Relaxed structures: RuAl2

The amount of Pb in RuAl2 was varied, by putting it in place of one Ru atom in cells of 72, 48 and 27 atoms. In each cell the atoms and the lattice relaxed.

RuAl2 (I4/mmm), relaxed in vdW-DF3-opt2 (Quantum ESPRESSO):
{"group": "I4/mmm", "cell": {"a": 3.145, "c": 8.462}, "sites": [["Al", "4e", 0, 0, 0.3408], ["Ru", "2a", 0, 0, 0]]}

RuAl2 (I4/mmm), relaxed in LDA (Quantum ESPRESSO):
{"group": "I4/mmm", "cell": {"a": 3.097, "c": 8.333}, "sites": [["Al", "4e", 0, 0, 0.3408], ["Ru", "2a", 0, 0, 0]]}

RuAl2 (I4/mmm), relaxed in HSE03 (our DFT code):
{"group": "I4/mmm", "cell": {"a": 3.116, "c": 8.43}, "sites": [["Al", "4e", 0, 0, 0.3419], ["Ru", "2a", 0, 0, 0]]}

Pb substituting for Ru in RuAl2 (I4/mmm), 4.17% Pb, spin-polarized, relaxed in r2SCAN (our DFT code):
{"group": "Fmmm", "cell": {"a": 12.587, "b": 16.807, "c": 19.004}, "sites": [["Al", "8h", 0, 0.169, 0.5], ["Al", "8h", 0, 0.1755, 0], ["Al", "16m", 0, 0.1695, 0.1659], ["Al", "16m", 0, 0.1704, 0.3339], ["Al", "16o", 0.2491, 0.17, 0.5], ["Al", "32p", 0.1234, 0.0796, 0.2498], ["Al", "32p", 0.1242, 0.0798, 0.4166], ["Al", "32p", 0.1367, 0.083, 0.0901], ["Al", "32p", 0.2456, 0.1715, 0.3308], ["Pb", "4a", 0, 0, 0], ["Ru", "4b", 0, 0, 0.5], ["Ru", "8g", 0.2473, 0, 0.5], ["Ru", "8i", 0, 0, 0.1674], ["Ru", "8i", 0, 0, 0.3343], ["Ru", "16l", 0.124, 0.25, 0.25], ["Ru", "16n", 0.2479, 0, 0.3321], ["Ru", "32p", 0.1253, 0.2491, 0.0838]]}

Pb substituting for Ru in RuAl2 (I4/mmm), 4.17% Pb, spin-polarized, relaxed in PBEsol (our DFT code) (doubtful):
{"group": "Fmmm", "cell": {"a": 12.583, "b": 16.767, "c": 18.996}, "sites": [["Al", "8h", 0, 0.1688, 0.5], ["Al", "8h", 0, 0.1757, 0], ["Al", "16m", 0, 0.1696, 0.166], ["Al", "16m", 0, 0.1704, 0.3339], ["Al", "16o", 0.2491, 0.1701, 0.5], ["Al", "32p", 0.1233, 0.0796, 0.2498], ["Al", "32p", 0.1242, 0.0798, 0.4165], ["Al", "32p", 0.1367, 0.0831, 0.0901], ["Al", "32p", 0.2456, 0.1716, 0.3308], ["Pb", "4a", 0, 0, 0], ["Ru", "4b", 0, 0, 0.5], ["Ru", "8g", 0.2473, 0, 0.5], ["Ru", "8i", 0, 0, 0.1672], ["Ru", "8i", 0, 0, 0.3342], ["Ru", "16l", 0.1239, 0.25, 0.25], ["Ru", "16n", 0.2479, 0, 0.332], ["Ru", "32p", 0.1254, 0.2491, 0.0838]]}

Pb substituting for Ru in RuAl2 (I4/mmm), 6.25% Pb, relaxed in r2SCAN (our DFT code):
{"group": "I4/mmm", "cell": {"a": 8.978, "c": 16.779}, "sites": [["Al", "4e", 0, 0, 0.1767], ["Al", "4e", 0, 0, 0.3323], ["Al", "8g", 0, 0.5, 0.1732], ["Al", "16m", 0.2497, 0.2497, 0.3304], ["Al", "16n", 0, 0.2494, 0.4203], ["Al", "16n", 0, 0.2688, 0.0828], ["Pb", "2a", 0, 0, 0], ["Ru", "2b", 0, 0, 0.5], ["Ru", "4c", 0, 0.5, 0], ["Ru", "8h", 0.2485, 0.2485, 0.5], ["Ru", "16n", 0, 0.25, 0.2497]]}

Pb substituting for Ru in RuAl2 (I4/mmm), 6.25% Pb, relaxed in PBEsol (our DFT code):
{"group": "I4/mmm", "cell": {"a": 8.981, "c": 16.727}, "sites": [["Al", "4e", 0, 0, 0.1769], ["Al", "4e", 0, 0, 0.3324], ["Al", "8g", 0, 0.5, 0.1733], ["Al", "16m", 0.2498, 0.2498, 0.3303], ["Al", "16n", 0, 0.2494, 0.4202], ["Al", "16n", 0, 0.2688, 0.0829], ["Pb", "2a", 0, 0, 0], ["Ru", "2b", 0, 0, 0.5], ["Ru", "4c", 0, 0.5, 0], ["Ru", "8h", 0.2484, 0.2484, 0.5], ["Ru", "16n", 0, 0.2499, 0.2498]]}

Pb substituting for Ru in RuAl2 (I4/mmm), 6.25% Pb, relaxed in vdW-DF3-opt2 (Quantum ESPRESSO):
{"group": "I4/mmm", "cell": {"a": 9.051, "c": 16.806}, "sites": [["Al", "4e", 0, 0, 0.177], ["Al", "4e", 0, 0, 0.3326], ["Al", "8g", 0, 0.5, 0.1733], ["Al", "16m", 0.2498, 0.2498, 0.3303], ["Al", "16n", 0, 0.2494, 0.4202], ["Al", "16n", 0, 0.2689, 0.0829], ["Pb", "2a", 0, 0, 0], ["Ru", "2b", 0, 0, 0.5], ["Ru", "4c", 0, 0.5, 0], ["Ru", "8h", 0.2483, 0.2483, 0.5], ["Ru", "16n", 0, 0.2499, 0.2498]]}

Pb substituting for Ru in RuAl2 (I4/mmm), 6.25% Pb, relaxed in HSE03 (our DFT code):
{"group": "I4/mmm", "cell": {"a": 8.962, "c": 16.756}, "sites": [["Al", "4e", 0, 0, 0.1771], ["Al", "4e", 0, 0, 0.332], ["Al", "8g", 0, 0.5, 0.1735], ["Al", "16m", 0.2499, 0.2499, 0.3302], ["Al", "16n", 0, 0.2492, 0.4206], ["Al", "16n", 0, 0.2693, 0.0825], ["Pb", "2a", 0, 0, 0], ["Ru", "2b", 0, 0, 0.5], ["Ru", "4c", 0, 0.5, 0], ["Ru", "8h", 0.2479, 0.2479, 0.5], ["Ru", "16n", 0, 0.2507, 0.2498]]}

Pb substituting for Ru in RuAl2 (I4/mmm), 11.1% Pb, spin-polarized, relaxed in r2SCAN (our DFT code):
{"group": "I4/mmm", "cell": {"a": 9.652, "c": 8.356}, "sites": [["Al", "4e", 0, 0, 0.3497], ["Al", "16m", 0.1761, 0.1761, 0.1619], ["Al", "16n", 0, 0.3335, 0.3388], ["Pb", "2a", 0, 0, 0], ["Ru", "8h", 0.1662, 0.1662, 0.5], ["Ru", "8i", 0, 0.3348, 0]]}

Pb substituting for Ru in RuAl2 (I4/mmm), 11.1% Pb, spin-polarized, relaxed in PBEsol (our DFT code) (doubtful):
{"group": "I4/mmm", "cell": {"a": 9.629, "c": 8.36}, "sites": [["Al", "4e", 0, 0, 0.3496], ["Al", "16m", 0.176, 0.176, 0.1621], ["Al", "16n", 0, 0.3336, 0.3389], ["Pb", "2a", 0, 0, 0], ["Ru", "8h", 0.166, 0.166, 0.5], ["Ru", "8i", 0, 0.3342, 0]]}

Pb substituting for Ru in RuAl2 (I4/mmm), 11.1% Pb, spin-polarized, relaxed in LDA (Quantum ESPRESSO) (doubtful):
{"group": "I4/mmm", "cell": {"a": 9.557, "c": 8.269}, "sites": [["Al", "4e", 0, 0, 0.3495], ["Al", "16m", 0.1762, 0.1762, 0.162], ["Al", "16n", 0, 0.3335, 0.3387], ["Pb", "2a", 0, 0, 0], ["Ru", "8h", 0.1657, 0.1657, 0.5], ["Ru", "8i", 0, 0.3344, 0]]}

Pb substituting for Ru in RuAl2 (I4/mmm), 11.1% Pb, spin-polarized, relaxed in SCAN (VASP) (doubtful):
{"group": "I4/mmm", "cell": {"a": 9.549, "c": 8.411}, "sites": [["Al", "4e", 0, 0, 0.3502], ["Al", "16m", 0.1752, 0.1752, 0.1617], ["Al", "16n", 0, 0.334, 0.3405], ["Pb", "2a", 0, 0, 0], ["Ru", "8h", 0.1669, 0.1669, 0.5], ["Ru", "8i", 0, 0.3343, 0]]}
